Relaxed structures from a DFT study of interstitial W in GeO2 (P3121)

They can include metastable forms and reference structures, such as a clean host or a free molecule. Learned potentials proposed many of the starting structures, and made any amorphous part.

A periodic cell (Ge54O108W, charge +5, atomic moments summing to 0.9 μB), relaxed in r2SCAN:
163
Lattice="7.4813 -4.3193 -11.3487 0 8.6387 -11.3487 7.4813 4.3193 11.3487" pbc="T T T"
O 8.003 2.673 -17.592
Ge 6.32 2.464 -17.067
O 5.699 4.039 -16.587
O 8.648 5.731 -15.734
O 6.171 1.46 -15.626
O 3.643 5.699 -15.608
Ge 9.749 4.445 -15.316
Ge 4.708 4.356 -15.16
Ge 7.201 0.129 -15.133
O 8.819 3.049 -14.827
O 6.235 7.364 -14.542
O 10.928 4.699 -14.039
O 8.258 0.486 -13.764
O 5.76 4.683 -13.767
Ge 8.943 2.049 -13.352
Ge 11.478 6.25 -13.384
Ge 6.487 6.181 -13.245
O 5.632 1.707 -12.8
O 8.177 5.955 -12.832
O 3.123 5.873 -12.736
O 8.124 2.717 -11.932
O 10.68 6.789 -11.902
O 5.671 6.87 -11.812
Ge 6.472 2.387 -11.405
Ge 9.01 6.572 -11.395
Ge 8.548 -2.093 -11.297
Ge 4.049 6.433 -11.349
Ge 13.781 6.581 -11.323
O 3.241 8.035 -10.94
O 8.357 8.151 -10.897
O 5.801 3.925 -10.845
O 10.69 3.92 -10.826
O 13.245 8.162 -10.825
O 8.299 -0.503 -10.659
Ge 1.525 7.96 -10.35
O 8.259 -3.438 -10.164
O 6.254 1.352 -9.986
O 13.614 5.46 -10
O 8.693 5.596 -9.962
O 3.756 5.49 -9.91
Ge 7.394 8.367 -9.457
Ge 12.164 8.552 -9.464
Ge 7.17 -0.008 -9.38
Ge 4.798 4.135 -9.412
Ge 9.688 4.245 -9.403
O 1.062 6.954 -9.053
O 6.057 -1.316 -8.986
O 6.206 7.179 -8.993
O 11.118 7.221 -9.011
O 3.778 2.797 -8.903
O 8.581 2.977 -8.875
O 3.556 9.196 -8.686
O 8.34 8.888 -8.069
O 13.147 8.967 -8.062
O 5.748 4.551 -7.974
O 10.704 4.628 -8.013
O 8.118 0.36 -7.938
Ge 6.242 -2.4 -7.601
Ge 6.398 6.127 -7.561
Ge 11.315 6.216 -7.561
Ge 8.749 1.934 -7.454
Ge 1.269 6.072 -7.536
Ge 3.844 1.836 -7.42
O 7.944 -2.57 -7.173
O 2.982 5.935 -7.136
O 13.006 6.039 -7.106
O 10.446 1.742 -7.042
O 8.06 6.01 -7.043
Ge 3.784 9.745 -7.007
O 5.495 10.081 -6.898
O 5.461 1.539 -6.764
O 10.423 -1.824 -6.35
O 5.504 6.938 -6.261
O 5.502 -1.696 -6.159
O 10.527 6.984 -6.177
O 3.032 2.654 -6.092
O 12.965 2.743 -6.134
O 7.946 2.544 -5.98
Ge 8.731 -1.833 -5.798
Ge 3.853 6.632 -5.792
Ge 3.828 -1.914 -5.686
Ge 11.282 2.482 -5.675
Ge 1.35 2.455 -5.604
Ge 8.869 6.753 -5.646
O 3.244 8.396 -5.604
Ge 6.273 2.433 -5.489
O 3.136 -0.351 -5.273
O 8.157 -0.266 -5.194
O 0.752 4.045 -5.168
O 10.64 4.038 -5.185
O 8.238 8.347 -5.196
O 5.708 4.031 -5.074
O 11.117 1.391 -4.288
O 3.664 5.777 -4.267
O 1.217 1.408 -4.184
O 8.642 5.736 -4.221
O 6.245 10.08 -4.188
O 6.108 1.409 -3.851
Ge 2.267 0.063 -3.799
Ge 12.196 0.08 -3.848
Ge 7.255 8.698 -3.772
Ge 7.329 -0.002 -3.665
Ge 9.7 4.413 -3.741
Ge 4.737 4.497 -3.663
O 11.181 -1.277 -3.364
O 13.619 3.12 -3.324
O 6.224 7.362 -3.298
O 11.155 7.359 -3.278
O 8.679 3.061 -3.213
O 8.707 11.75 -3.153
O 3.884 3.036 -3.111
O 3.522 0.3 -2.562
O 13.276 0.394 -2.491
Ge 4.666 1.614 -2.447
O 10.742 4.734 -2.355
O 8.378 0.4 -2.327
O 5.763 4.814 -2.283
O 8.218 9.058 -2.318
Ge 13.873 1.974 -2.024
Ge 9.108 1.953 -1.922
Ge 11.432 6.287 -1.899
Ge 6.469 6.37 -1.856
Ge 8.977 10.563 -1.903
O 0.612 1.777 -1.568
O 10.797 1.747 -1.504
O 3.139 6.123 -1.516
O 5.683 10.347 -1.513
O 8.136 6.081 -1.395
O 5.259 1.544 -0.771
O 13.227 2.527 -0.46
O 5.62 7.074 -0.471
O 8.442 2.57 -0.406
O 10.663 6.959 -0.445
O 8.127 11.287 -0.37
O 2.856 2.089 -0.08
Ge 3.931 6.764 -0.074
Ge 11.534 2.347 -0.005
Ge 8.988 6.718 0.009
O 10.942 3.918 0.542
O 8.337 8.255 0.571
O 6.361 4.105 0.706
W 4.191 1.421 0.949
Ge 7.337 2.677 0.889
O 3.803 5.546 1.21
O 11.161 1.247 1.322
O 8.785 5.585 1.368
O 6.41 1.23 1.483
Ge 5.054 4.528 1.843
Ge 9.886 4.329 1.865
Ge 7.2 8.484 1.9
O 4.273 2.914 1.976
O 8.637 2.94 2.259
O 6.202 7.106 2.353
O 10.674 4.586 3.404
O 8.09 8.823 3.397
O 5.678 4.697 3.46
Ge 8.838 1.843 3.793
Ge 6.355 6.27 3.918
O 10.52 1.74 4.211
O 8.02 5.997 4.386
O 7.949 2.669 5.047
Ge 6.327 2.407 5.692
O 5.688 3.988 6.08

A periodic cell (Ge24O48W, charge +4), relaxed in r2SCAN:
73
Lattice="-4.9875 -8.6387 0 -9.9751 0 0 0 0 -11.3487" pbc="T T T"
Ge -8.539 -6.074 -11.326
Ge -6.284 -1.859 -11.337
Ge -13.534 -6.629 -11.159
Ge -1.054 -1.777 -11.161
O -4.056 -4.875 -10.988
O -9.477 -4.64 -10.999
O -2.046 -0.278 -10.877
O -6.936 -0.332 -10.782
O -11.435 -3.002 -9.983
O -6.069 -2.961 -10.009
O -8.713 -7.06 -9.886
O -13.754 -7.377 -9.62
Ge -10.367 -4.35 -9.475
Ge -5.023 -4.279 -9.533
Ge -7.808 -8.428 -9.263
Ge -7.764 -0.148 -9.208
O -11.36 -5.751 -9.073
O -6.028 -5.63 -9.047
O -8.835 -1.484 -8.877
O -3.842 -1.138 -8.838
O -3.947 -3.894 -8.21
O -6.574 -8.175 -8.067
O -9.344 -4.072 -8.07
O -11.61 -8.395 -7.944
Ge -11.036 -6.756 -7.637
Ge -5.904 -6.614 -7.581
Ge -8.668 -2.554 -7.464
Ge -3.562 -2.31 -7.523
O -9.313 -6.907 -7.263
O -6.959 -2.802 -7.099
O -4.309 -7.019 -6.976
O -1.878 -2.365 -7.028
O -11.725 -6.064 -6.161
O -6.847 -5.89 -6.247
O -4.451 -1.899 -6.069
O -9.349 -1.796 -6.032
Ge -8.584 -6.064 -5.909
Ge -6.147 -2.122 -5.687
Ge -13.373 -6.34 -5.633
Ge -11.042 -1.856 -5.553
O -9.217 -4.539 -5.299
O -4.085 -4.769 -5.168
O -6.743 -0.56 -5.158
O -1.363 -0.177 -5.046
O -8.745 -7.115 -4.462
O -6.345 -3.232 -4.28
O -11.325 -2.983 -4.207
O -13.541 -7.278 -4.143
Ge -7.254 -7.846 -3.957
Ge -5.39 -4.657 -4.029
Ge -10.197 -4.293 -3.85
Ge -7.699 -0.131 -3.762
O -6.283 -6.202 -3.601
O -11.164 -5.673 -3.246
O -8.889 -1.293 -3.198
O -3.671 -0.775 -3.142
O -11.57 -8.453 -2.388
O -9.264 -3.977 -2.374
O -4.819 -4.828 -2.274
O -6.895 -7.954 -2.162
Ge -10.983 -6.872 -1.974
Ge -8.668 -2.407 -1.856
Ge -5.881 -6.376 -1.781
Ge -3.133 -4.283 -1.476
W -3.292 -0.588 -1.469
O -6.989 -2.629 -1.381
O -2.066 -1.962 -1.339
O -9.338 -7.236 -1.219
O -4.583 -7.324 -1.061
O -12.071 -6.1 -0.738
O -6.973 -5.626 -0.615
O -4.647 -1.394 -0.599
O -9.4 -1.696 -0.386

A periodic cell (Ge24O48W, charge +2), relaxed in r2SCAN:
73
Lattice="-4.9875 -8.6387 0 -9.9751 0 0 0 0 -11.3487" pbc="T T T"
Ge -10.876 -1.97 -11.339
Ge -13.377 -6.529 -11.23
O -12.453 -8.432 -11.075
O -4.207 -4.791 -10.938
O -1.287 -0.383 -10.682
O -8.972 -5.035 -10.501
O -8.88 -7.879 -10.313
O -5.789 -2.514 -10.35
O -11.394 -3.251 -10.169
W -4.173 -3.116 -10.244
Ge -6.87 -4.983 -9.834
O -13.919 -7.017 -9.604
Ge -7.471 -8.573 -9.445
Ge -13.02 -8.549 -9.381
Ge -10.296 -4.427 -9.421
O -3.429 -1.518 -9.118
O -6.819 -6.69 -9.026
O -11.324 -5.78 -9.033
O -8.972 -1.318 -8.916
O -4.099 -3.747 -8.419
O -11.775 -8.397 -8.122
O -9.295 -3.922 -8.066
O -1.931 -0.104 -7.719
Ge -11.206 -6.816 -7.592
Ge -8.704 -2.351 -7.501
Ge -3.527 -2.342 -7.485
Ge -6.306 -7.124 -7.309
O -9.515 -6.932 -7.115
O -7.015 -2.617 -7.084
O -4.594 -7.119 -6.97
O -1.954 -2.721 -6.844
O -12.053 -6.053 -6.258
O -4.516 -1.547 -6.286
O -7.065 -6.018 -6.18
O -9.453 -1.63 -6.078
Ge -3.722 -6.262 -5.683
Ge -8.764 -6.168 -5.708
Ge -6.168 -1.871 -5.723
Ge -1.154 -1.783 -5.571
O -4.367 -4.667 -5.312
O -9.346 -4.561 -5.301
O -6.852 -0.332 -5.19
O -1.714 -0.174 -5.087
O -8.909 -7.201 -4.278
O -6.205 -2.875 -4.276
O -13.807 -7.195 -4.187
O -11.302 -2.822 -4.153
Ge -12.834 -8.603 -3.774
Ge -10.188 -4.15 -3.799
Ge -5.137 -4.183 -3.79
Ge -7.765 -8.408 -3.716
O -11.323 -5.446 -3.398
O -3.699 -1.175 -3.163
O -6.189 -5.406 -3.074
O -8.932 -1.189 -3.143
O -9.018 -3.946 -2.496
O -3.907 -3.889 -2.544
O -11.753 -8.123 -2.417
O -6.845 -8.016 -2.263
Ge -3.071 -2.42 -2.092
Ge -11.168 -6.494 -2.024
Ge -8.486 -2.372 -1.879
Ge -5.995 -6.562 -1.777
O -9.461 -6.78 -1.627
O -11.34 -2.45 -1.647
O -6.777 -2.247 -1.554
O -4.388 -7.002 -1.275
Ge -6.011 -0.825 -0.687
O -11.868 -5.839 -0.536
O -6.982 -6.046 -0.312
O -9.147 -2.093 -0.25
O -3.507 -2.128 -0.337
Ge -8.718 -6.553 -0.088

A periodic cell (Ge24O48W, charge +2), relaxed in r2SCAN:
73
Lattice="-4.9875 -8.6387 0 -9.9751 0 0 0 0 -11.3487" pbc="T T T"
Ge -1.032 -1.77 -11.337
O -1.882 -0.208 -11.142
Ge -7.32 -5.327 -10.889
W -10.331 -6.52 -10.797
O -10.137 -4.802 -10.687
O -3.704 -4.962 -10.573
O -6.44 -0.463 -10.617
O -6.111 -3.404 -10.296
O -13.963 -7.748 -10.067
O -8.704 -7.249 -10.046
O -1.34 -2.318 -9.705
Ge -2.788 -0.107 -9.634
Ge -7.806 -0.285 -9.467
Ge -4.92 -4.415 -9.443
O -8.576 -1.824 -9.188
O -11.155 -6.642 -9.127
O -6.235 -5.644 -9.108
O -3.991 -1.244 -8.994
Ge -11.225 -3.978 -8.849
O -6.807 -8.312 -8.206
O -9.602 -4.015 -7.939
O -4.347 -3.84 -7.919
O -7.135 -0.027 -7.835
Ge -6.278 -6.75 -7.647
Ge -8.708 -2.561 -7.58
Ge -3.778 -2.208 -7.524
Ge -11.297 -7.175 -7.415
O -4.603 -6.794 -7.156
O -2.103 -2.511 -7.056
O -7.081 -2.842 -6.943
O -9.641 -7.243 -6.81
O -9.518 -1.521 -6.361
O -7.157 -6.065 -6.277
O -12.072 -6.01 -6.347
O -4.62 -1.566 -6.142
Ge -3.76 -6.118 -5.757
Ge -1.163 -1.765 -5.755
Ge -8.799 -6.196 -5.688
Ge -6.295 -1.898 -5.683
O -6.897 -0.275 -5.326
O -1.907 -0.214 -5.289
O -9.227 -4.579 -5.202
O -4.304 -4.534 -5.231
O -13.87 -7.179 -4.344
O -11.259 -2.778 -4.299
O -6.322 -2.83 -4.175
O -8.879 -7.196 -4.047
Ge -12.764 -8.466 -3.854
Ge -5.238 -4.153 -3.775
Ge -10.195 -4.08 -3.796
Ge -7.679 -8.591 -3.742
O -11.106 -5.535 -3.354
O -6.227 -5.534 -3.26
O -8.777 -1.151 -3.295
O -3.742 -1.214 -3.167
O -11.426 -8.25 -2.71
Ge -10.275 -6.942 -2.711
O -6.558 -8.198 -2.468
O -4.157 -3.888 -2.399
O -9.139 -3.784 -2.423
Ge -5.685 -6.73 -2.092
Ge -3.438 -2.378 -1.858
Ge -8.533 -2.212 -1.913
O -13.971 -7.095 -1.724
O -1.77 -2.636 -1.371
O -6.861 -2.489 -1.429
O -9.423 -6.904 -1.196
O -9.326 -1.554 -0.481
O -5.86 -6.156 -0.376
O -4.263 -1.762 -0.419
O -11.929 -6.63 -0.312
Ge -13.732 -6.566 -0.022
Ge -5.95 -1.979 -0.02

A periodic cell (Ge54O108W, charge +6), relaxed in r2SCAN:
163
Lattice="7.4813 -4.3193 -11.3487 0 8.6387 -11.3487 7.4813 4.3193 11.3487" pbc="T T T"
O 7.987 2.641 -17.604
Ge 6.304 2.451 -17.068
O 5.713 4.037 -16.584
O 8.643 5.751 -15.754
O 6.161 1.442 -15.627
O 3.652 5.706 -15.6
Ge 9.718 4.449 -15.333
Ge 4.719 4.361 -15.161
Ge 7.207 0.124 -15.137
O 8.792 3.049 -14.855
O 11.192 7.344 -14.746
O 6.234 7.408 -14.514
O 10.904 4.692 -14.064
O 8.273 0.481 -13.776
O 5.759 4.705 -13.762
Ge 8.942 2.053 -13.373
Ge 11.468 6.239 -13.407
Ge 6.469 6.205 -13.228
O 5.667 1.712 -12.807
O 8.162 5.972 -12.834
O 3.114 5.888 -12.728
O 8.149 2.707 -11.931
O 10.677 6.79 -11.926
O 5.641 6.904 -11.805
Ge 6.493 2.396 -11.406
Ge 9.013 6.575 -11.401
Ge 4.026 6.441 -11.332
Ge 8.358 -2.152 -11.216
O 3.182 8.025 -10.893
O 8.371 8.161 -10.913
O 5.829 3.935 -10.842
O 10.694 3.941 -10.836
O 13.233 8.088 -10.821
O 8.294 -0.543 -10.598
Ge 1.446 7.89 -10.364
O 8.15 -3.524 -10.109
O 6.254 1.36 -9.989
O 13.58 5.37 -10.006
O 8.685 5.598 -9.972
O 3.758 5.481 -9.904
Ge 7.412 8.406 -9.479
Ge 12.165 8.518 -9.464
Ge 4.817 4.138 -9.415
Ge 9.681 4.249 -9.412
Ge 7.154 0.011 -9.343
O 1.05 6.854 -9.07
O 6.051 -1.319 -8.981
O 6.204 7.238 -9.006
O 11.104 7.2 -9.014
O 3.807 2.797 -8.891
O 8.582 2.97 -8.889
O 3.665 9.289 -8.716
O 8.351 8.917 -8.086
O 13.146 8.95 -8.065
O 5.76 4.58 -7.981
O 10.687 4.615 -8.01
O 8.103 0.378 -7.905
Ge 6.233 -2.417 -7.599
Ge 6.398 6.165 -7.587
Ge 11.302 6.199 -7.558
Ge 1.23 6.002 -7.531
Ge 3.872 1.85 -7.401
Ge 8.752 1.953 -7.449
O 7.943 -2.56 -7.192
O 2.949 5.894 -7.138
O 8.053 6.034 -7.053
O 12.994 6.025 -7.108
O 10.448 1.749 -7.044
Ge 3.799 9.743 -6.959
O 5.504 10.083 -6.901
O 5.487 1.558 -6.734
O 10.412 -1.809 -6.391
O 5.473 6.968 -6.3
O 10.527 6.986 -6.178
O 5.522 -1.703 -6.149
O 3.042 2.652 -6.077
O 12.974 2.718 -6.139
O 7.967 2.579 -5.965
Ge 8.72 -1.813 -5.817
Ge 3.837 6.611 -5.819
Ge 3.847 -1.91 -5.675
Ge 11.286 2.484 -5.675
Ge 8.869 6.76 -5.652
Ge 1.362 2.444 -5.592
O 3.229 8.398 -5.645
Ge 6.295 2.473 -5.477
O 3.147 -0.346 -5.263
O 8.162 -0.248 -5.188
O 0.752 4.035 -5.176
O 10.671 4.049 -5.182
O 8.236 8.355 -5.212
O 5.703 4.055 -5.056
O 11.123 1.384 -4.292
O 3.661 5.794 -4.272
O 1.232 1.415 -4.156
O 8.649 5.738 -4.228
O 6.256 10.09 -4.192
Ge 12.202 0.067 -3.873
Ge 2.266 0.051 -3.793
O 6.121 1.43 -3.814
Ge 7.255 8.698 -3.786
Ge 9.724 4.431 -3.742
Ge 7.363 0.008 -3.643
Ge 4.737 4.529 -3.642
O 13.642 3.099 -3.32
O 6.235 7.353 -3.311
O 11.174 7.358 -3.285
O 8.715 3.07 -3.209
O 3.89 3.064 -3.07
O 8.702 11.746 -3.147
O 3.525 0.303 -2.555
O 13.303 0.355 -2.524
Ge 4.673 1.609 -2.503
O 10.764 4.743 -2.353
O 8.424 0.421 -2.323
O 5.773 4.829 -2.268
O 8.226 9.036 -2.332
Ge 13.918 1.923 -2.059
Ge 9.184 1.967 -1.93
Ge 11.467 6.293 -1.906
Ge 6.501 6.382 -1.859
Ge 8.968 10.544 -1.91
O 3.15 6.153 -1.562
O 0.649 1.728 -1.537
O 10.879 1.768 -1.521
O 5.661 10.287 -1.527
O 8.163 6.076 -1.397
O 5.139 1.5 -0.746
O 10.703 6.969 -0.45
O 5.639 7.089 -0.48
O 13.319 2.434 -0.446
O 8.533 2.554 -0.394
O 8.084 11.236 -0.384
Ge 3.932 6.804 -0.125
Ge 11.604 2.326 0.001
Ge 9.031 6.709 0.001
Ge 6.257 10.82 0.024
O 2.726 1.947 0.138
O 11.045 3.91 0.548
O 8.347 8.227 0.574
O 6.497 4.177 0.651
W 4.195 1.431 0.943
Ge 7.444 2.73 0.905
O 3.841 5.549 1.139
O 11.187 1.228 1.312
O 6.46 1.293 1.438
O 8.867 5.572 1.36
O 4.464 2.97 1.733
Ge 5.202 4.685 1.755
Ge 9.987 4.34 1.866
Ge 7.187 8.409 1.887
O 8.711 2.969 2.272
O 6.237 6.977 2.336
O 5.686 4.646 3.428
O 10.742 4.585 3.42
O 8.037 8.752 3.408
Ge 8.871 1.855 3.797
Ge 6.373 6.206 3.952
O 10.549 1.742 4.218
O 8.037 5.944 4.417
O 7.966 2.683 5.037
Ge 6.35 2.409 5.685
O 5.688 3.989 6.045

A periodic cell (Ge24O48W, charge +6), relaxed in r2SCAN:
73
Lattice="-4.9875 -8.6387 0 -9.9751 0 0 0 0 -11.3487" pbc="T T T"
Ge -11.085 -1.964 -11.255
O -4.434 -4.281 -10.982
O -9.277 -4.693 -10.872
O -1.796 -0.401 -10.861
O -6.86 -0.384 -10.77
W -12.08 -7.18 -10.309
O -8.903 -7.312 -9.98
O -6.163 -2.619 -9.866
O -13.684 -7.151 -9.84
O -11.329 -3.05 -9.849
Ge -7.789 -8.603 -9.479
Ge -10.23 -4.344 -9.457
Ge -5.24 -4.236 -9.411
O -11.214 -5.914 -9.036
O -6.387 -5.46 -8.95
O -3.864 -1.28 -8.953
O -8.74 -1.589 -8.862
Ge -7 -1.346 -8.828
O -11.514 -8.265 -8.486
O -6.809 -8.168 -8.087
O -4.154 -3.931 -8.085
O -9.378 -4.2 -7.909
Ge -6.189 -6.618 -7.58
Ge -3.502 -2.359 -7.602
Ge -11.024 -6.885 -7.402
Ge -8.889 -2.59 -7.376
O -4.497 -6.84 -7.157
O -6.979 -2.394 -7.233
O -1.837 -2.544 -7.083
O -9.388 -7.099 -6.898
O -11.96 -6.09 -6.205
O -4.387 -1.713 -6.206
O -6.969 -5.967 -6.105
O -9.445 -1.762 -5.96
Ge -3.684 -6.289 -5.706
Ge -6.018 -1.948 -5.665
Ge -8.626 -6.159 -5.594
Ge -1.208 -1.847 -5.587
O -6.786 -0.403 -5.348
O -9.281 -4.596 -5.186
O -1.851 -0.238 -5.228
O -4.164 -4.686 -5.136
O -13.809 -7.363 -4.32
O -6.275 -3.029 -4.3
O -11.402 -2.877 -4.165
O -8.935 -7.261 -4.06
Ge -7.774 -0.067 -3.892
Ge -5.29 -4.416 -3.835
Ge -10.287 -4.177 -3.772
Ge -2.783 -0.035 -3.769
O -3.815 -1.411 -3.369
O -6.365 -5.681 -3.309
O -11.235 -5.619 -3.338
O -8.803 -1.316 -3.235
Ge -10.386 -7.029 -2.76
O -11.509 -8.363 -2.659
O -9.236 -3.97 -2.377
O -6.834 -8.339 -2.323
O -4.152 -4.039 -2.294
Ge -6.184 -6.763 -1.914
Ge -8.649 -2.401 -1.856
Ge -3.508 -2.32 -1.903
O -4.471 -6.785 -1.447
O -6.943 -2.681 -1.398
O -1.967 -2.799 -1.251
O -9.637 -7.094 -1.195
Ge -3.8 -5.273 -0.918
O -4.402 -1.504 -0.606
O -6.964 -5.997 -0.535
O -9.42 -1.748 -0.414
O -12.168 -5.973 -0.345
Ge -6.047 -1.823 -0.21
Ge -8.607 -6.249 -0.023

A periodic cell (Ge54O108W, charge +6), relaxed in r2SCAN:
163
Lattice="7.4813 -4.3193 -11.3487 0 8.6387 -11.3487 7.4813 4.3193 11.3487" pbc="T T T"
O 8.042 2.582 -17.395
Ge 6.334 2.411 -16.889
O 5.771 4 -16.452
O 8.65 5.687 -15.674
O 3.727 5.735 -15.617
O 6.273 1.379 -15.447
Ge 9.716 4.384 -15.157
Ge 7.178 -0.074 -15.132
Ge 4.699 4.369 -15.093
O 8.727 2.97 -14.71
O 11.199 7.215 -14.653
O 6.231 7.34 -14.676
O 10.713 4.648 -13.735
O 5.713 4.736 -13.679
O 8.316 0.326 -13.615
Ge 6.483 6.257 -13.295
Ge 8.842 2.114 -13.192
Ge 11.398 6.203 -13.213
O 8.125 6.022 -12.762
O 5.531 1.733 -12.716
O 3.025 5.987 -12.743
Ge 8.66 -0.926 -12.258
O 7.942 2.829 -11.879
O 5.642 7.079 -11.928
O 10.589 6.928 -11.82
Ge 3.981 6.816 -11.592
Ge 6.278 2.537 -11.35
Ge 11.334 2.387 -11.304
Ge 8.92 6.715 -11.327
O 8.231 0.001 -10.876
O 5.615 4.131 -10.883
O 13.229 8.238 -10.866
O 8.221 8.278 -10.89
O 10.67 3.925 -10.82
O 3.251 8.302 -10.777
O 11.131 1.233 -9.954
O 8.85 -2.833 -9.855
O 6.139 1.554 -9.882
O 8.674 5.678 -9.918
O 3.869 6.028 -9.887
O 13.706 5.635 -9.84
Ge 7.145 0.168 -9.454
Ge 12.221 8.63 -9.467
Ge 7.243 8.667 -9.481
Ge 4.784 4.404 -9.372
Ge 9.721 4.361 -9.384
O 6.201 -1.257 -9.072
O 8.646 3.065 -8.859
O 3.617 3.206 -8.888
O 1.337 7.199 -8.94
O 11.215 7.29 -8.939
Ge 3.087 7.362 -8.855
O 6.141 7.384 -8.927
O 3.522 9.085 -8.476
O 8.232 0.397 -8.091
O 8.211 9.023 -8.062
O 13.283 9.035 -8.111
O 10.804 4.681 -8.032
O 5.743 4.8 -7.975
Ge 6.376 -2.33 -7.666
Ge 3.825 1.995 -7.583
Ge 8.876 1.938 -7.523
Ge 1.094 6.151 -7.508
Ge 11.433 6.247 -7.537
Ge 6.502 6.339 -7.536
O 3.035 6.379 -7.252
O 8.07 -2.562 -7.193
O 8.147 6.049 -7.069
O 5.499 1.741 -7.045
O 10.541 1.66 -7.046
O 13.107 6.017 -6.987
O 5.671 10.265 -7.02
O 5.598 -1.659 -6.227
O 10.513 -1.699 -6.232
O 3.026 2.661 -6.16
O 5.581 7.053 -6.191
O 8.037 2.499 -6.051
O 13.046 2.554 -6.119
O 10.644 6.946 -6.116
Ge 3.927 -1.951 -5.748
Ge 8.805 -1.915 -5.747
Ge 1.374 2.332 -5.653
Ge 6.338 2.466 -5.697
Ge 3.941 6.817 -5.666
Ge 11.36 2.352 -5.636
Ge 8.97 6.733 -5.642
O 3.219 -0.384 -5.33
O 8.237 -0.308 -5.257
O 3.221 8.362 -5.264
O 10.759 3.936 -5.179
O 5.817 4.047 -5.181
O 8.257 8.276 -5.192
O 0.786 3.92 -5.106
O 3.605 5.642 -4.413
O 8.7 5.66 -4.271
O 1.256 1.308 -4.223
O 6.083 1.339 -4.152
O 11.171 1.272 -4.246
O 6.238 9.96 -4.223
Ge 2.264 -0.095 -3.881
Ge 12.21 -0.074 -3.799
Ge 7.335 -0.023 -3.788
Ge 9.742 4.33 -3.791
Ge 4.75 4.431 -3.827
Ge 7.254 8.591 -3.776
O 3.833 2.978 -3.372
O 8.697 2.986 -3.317
O 13.581 2.989 -3.27
O 6.157 7.296 -3.297
O 11.158 7.343 -3.272
O 8.673 11.642 -3.235
Ge 4.694 1.545 -2.843
O 3.513 0.269 -2.632
O 13.267 0.269 -2.409
O 8.257 0.401 -2.375
O 5.675 4.732 -2.374
O 10.742 4.683 -2.38
O 8.266 8.938 -2.365
Ge 13.743 1.862 -1.906
Ge 8.98 1.953 -1.924
Ge 6.369 6.278 -1.867
Ge 11.331 6.259 -1.884
Ge 8.79 10.53 -1.873
O 0.525 1.889 -1.468
O 10.623 1.674 -1.407
O 8.032 6.008 -1.394
O 5.48 1.534 -1.292
O 2.952 5.941 -1.297
O 5.572 10.234 -1.344
O 8.112 2.649 -0.535
O 13.051 2.61 -0.479
O 5.518 6.918 -0.454
O 10.537 6.95 -0.464
O 2.833 2.657 -0.386
O 8.049 11.214 -0.44
Ge 6.467 2.364 -0.073
Ge 11.373 2.391 0.033
Ge 8.862 6.696 0.005
Ge 6.367 10.971 0.057
O 5.69 3.884 0.386
O 10.72 3.96 0.464
O 8.231 8.261 0.527
W 2.973 1.51 1.026
O 6.124 1.308 1.317
O 11.169 1.322 1.415
O 8.652 5.647 1.409
Ge 4.842 4.367 1.83
Ge 9.713 4.323 1.866
Ge 7.167 8.521 1.901
O 3.813 2.794 2.288
O 8.682 2.992 2.385
O 6.153 7.164 2.386
O 10.776 4.749 3.214
O 5.708 4.573 3.324
O 8.169 8.854 3.37
Ge 8.925 1.923 3.769
Ge 6.361 6.166 3.835
Ge 4.022 1.857 3.935
O 10.597 1.63 4.221
O 8.036 5.934 4.311
O 8.146 2.621 5.205
Ge 6.505 2.377 5.749
O 5.732 3.907 6.129

A periodic cell (Ge24O48W, charge +6), relaxed in r2SCAN:
73
Lattice="-4.9875 -8.6387 0 -9.9751 0 0 0 0 -11.3487" pbc="T T T"
Ge -3.821 -6.096 -11.331
Ge -6.305 -1.81 -11.227
O -9.677 -5.204 -11.087
O -7.313 -8.47 -11.009
O -4.215 -4.443 -10.907
O -6.803 -0.158 -10.867
O -11.17 -3.225 -10.163
O -13.67 -7.025 -9.869
O -6.303 -2.813 -9.776
O -8.911 -7.134 -9.65
Ge -12.691 -8.41 -9.391
Ge -5.215 -4.146 -9.433
Ge -7.823 -8.462 -9.213
O -6.122 -5.612 -9.072
O -3.605 -1.36 -8.945
O -8.675 -1.15 -8.903
O -11.263 -5.432 -8.544
Ge -10.724 -3.779 -8.479
O -6.464 -8.254 -8.147
O -4.073 -3.95 -8.083
O -9.045 -3.748 -8.081
O -11.584 -8.186 -8.024
Ge -5.804 -6.669 -7.697
Ge -8.248 -2.231 -7.584
Ge -10.794 -6.753 -7.461
Ge -3.525 -2.392 -7.53
O -1.672 -2.703 -7.279
O -4.112 -6.91 -7.219
O -6.601 -2.558 -7.093
O -9.155 -7.171 -7.021
O -6.59 -6.084 -6.212
O -9.134 -1.699 -6.118
O -4.146 -1.725 -6.035
O -11.656 -6.098 -5.895
Ge -13.503 -6.353 -5.67
Ge -8.213 -6.439 -5.685
Ge -10.757 -2.098 -5.656
Ge -5.87 -1.954 -5.599
O -9.093 -4.966 -5.235
O -3.997 -4.747 -5.148
O -1.54 -0.622 -5.118
O -6.568 -0.413 -5.09
Ge -10.722 -5.055 -4.629
O -11.265 -3.387 -4.573
O -13.793 -7.459 -4.346
O -8.515 -7.454 -4.258
O -6.149 -3.049 -4.251
Ge -5.174 -4.448 -3.866
Ge -2.716 -0.298 -3.863
Ge -7.846 -0.217 -3.899
O -6.246 -5.821 -3.517
O -8.927 -1.538 -3.389
O -3.778 -1.544 -3.296
O -11.203 -5.767 -3.125
O -12.093 -8.472 -2.302
O -6.741 -8.416 -2.298
O -4.333 -4.152 -2.311
Ge -6.208 -6.624 -1.98
Ge -11.173 -7.056 -1.937
Ge -3.927 -2.522 -1.835
O -9.918 -3.561 -1.684
Ge -8.814 -2.077 -1.724
O -9.622 -7.459 -1.267
O -4.618 -6.936 -1.29
O -7.316 -2.638 -1.08
O -2.221 -2.493 -1.126
O -7.269 -5.915 -0.774
Ge -1.496 -0.858 -0.815
O -12.058 -5.767 -0.724
O -4.705 -1.634 -0.572
O -9.764 -1.097 -0.569
W -10.951 -4.193 -0.351
Ge -8.591 -6.776 -0.003
